Crystal record: VNi3 (Pm-3m)

VNi3 was derived from VPd3 (Pm-3m) by replacing Pd by Ni.

Method
The geometry is from r2SCAN (our DFT code, 500 eV cutoff) under symmetry constraints. Values from the hybrid HSE06 (our DFT code) and PBEsol (our DFT code) follow a separate relaxation.

Computing times, on virtual CPUs of a shared AMD EPYC server
Method | k-points | One run
r2SCAN (our DFT code) | 10×10×10 | 29 s on 1 CPU
PBEsol (our DFT code) | 10×10×10 | 16 s on 1 CPU
r2SCAN+SOC (VASP) | 10×10×10 | not given
r2SCAN+rVV10 (our DFT code) | 10×10×10 | 40 s on 1 CPU
MS1 (VASP) | 10×10×10 | not given
HSE06 (our DFT code) | 8×8×8 | 38 s on 4 CPUs
RPA@PBEsol (VASP) | n/a | not given
PBEsol+DMFT (w2dynamics) | 18×18×18 | not given
One run is the wall time to compute the 4-atom cell from scratch, at fixed geometry with those k-points, plus any analysis of its bands, orbitals and charges, which differs between methods. The RPA's time for a cell covers about twenty starts of its program, on the primitive cell and several k-meshes, which count as one run. DMFT's k-points and times are for primitive cells, which can have fewer atoms, and one run covers its bands and all the iterations of its loop.

r2SCAN tends to overstate a metal's moments. HSE06 tends to make a metal's bands too wide and its moments too large, so a GGA is often nearer to measurement. The density of states is a broadened average over interpolated bands, and can be 20% or more from the value at the Fermi level itself. The spins were started parallel, and another order may lie lower.

Structure
The crystal is cubic (Pm-3m). Its primitive cell in JSON:
{"lattice_angstrom": [[3.5301, 0.0, 0.0], [0.0, 3.5301, 0.0], [0.0, 0.0, 3.5301]], "species": ["V", "Ni", "Ni", "Ni"], "fractional": [[0.0, 0.0, 0.0], [0.0, 0.5, 0.5], [0.5, 0.0, 0.5], [0.5, 0.5, 0.0]]}

Stability
At 0 K, r2SCAN finds no imaginary vibration at the zone centre. The RPA's numerical error is about 5 meV per atom in a crystal with a clear gap and 15 in one without (40 in a magnetic metal), or at times three times that, so it doesn't resolve smaller differences. Its formation energies count from magnetic elements whose own energies can be 0.1 to 0.2 eV per atom off. In RPA@PBEsol (VASP), at the r2SCAN geometry and so with some strain energy, this crystal's formation energy from the elements is −0.156 eV/atom.

Properties
Property | Method and value
Formation energy (eV/atom) | r2SCAN gives −0.153, HSE06 gives −0.091, PBEsol gives −0.182
Spin moment per atom (μB) | r2SCAN gives 0.27, HSE06 gives 0.28, PBEsol gives 0.26
Volume per atom (Å³) | r2SCAN gives 11.00, HSE06 gives 11.07, PBEsol gives 10.85
Bulk modulus (GPa) | HSE06 gives 203, PBEsol gives 234
Density of states at E_F (states/eV per atom) | r2SCAN gives 1.00, HSE06 gives 0.59, PBEsol gives 1.26
Shear modulus (GPa) | PBEsol gives 102

It has no band gap in r2SCAN, and the states at the Fermi level are mainly V d and Ni d. It has none in HSE06 either. The machine-learned potential SevenNet-l3i5 disagrees on the shear modulus, giving 63 GPa. Dynamical mean-field theory (PBEsol+DMFT in w2dynamics; U = 8.5 eV and J = 0.93 eV on Ni d; U = 4.9 eV and J = 0.64 eV on V d) describes the paramagnet at 600 K. Such results depend on U and J. The paramagnet is a metal whose quasiparticles are damped, so its mass enhancement is rough. It has a mass enhancement of 1.7 and unscreened d moments of up to 1.0 μB.

Experiment
A sample of this composition has been made, with a cell that fits I4/mmm (quoted by Knowles et al., 2018).